Relaxed structures: LaYGa2O6

Hydrostatic pressure was applied to LaYGa2O6. The atoms and the lattice relaxed at each pressure.

LaYGa2O6 (P4/mmm), at 2 GPa, relaxed in PBEsol:
{"group": "P4/mmm", "cell": {"a": 3.815, "c": 7.623}, "sites": [["Ga", "2g", 0, 0, 0.2468], ["La", "1d", 0.5, 0.5, 0.5], ["O", "1a", 0, 0, 0], ["O", "1b", 0, 0, 0.5], ["O", "4i", 0, 0.5, 0.243], ["Y", "1c", 0.5, 0.5, 0]]}

LaYGa2O6 (P4/mmm), at 4 GPa, relaxed in PBEsol:
{"group": "P4/mmm", "cell": {"a": 3.803, "c": 7.599}, "sites": [["Ga", "2g", 0, 0, 0.2469], ["La", "1d", 0.5, 0.5, 0.5], ["O", "1a", 0, 0, 0], ["O", "1b", 0, 0, 0.5], ["O", "4i", 0, 0.5, 0.2429], ["Y", "1c", 0.5, 0.5, 0]]}

LaYGa2O6 (P4/mmm), at 6 GPa, relaxed in PBEsol:
{"group": "P4/mmm", "cell": {"a": 3.791, "c": 7.576}, "sites": [["Ga", "2g", 0, 0, 0.2469], ["La", "1d", 0.5, 0.5, 0.5], ["O", "1a", 0, 0, 0], ["O", "1b", 0, 0, 0.5], ["O", "4i", 0, 0.5, 0.2429], ["Y", "1c", 0.5, 0.5, 0]]}
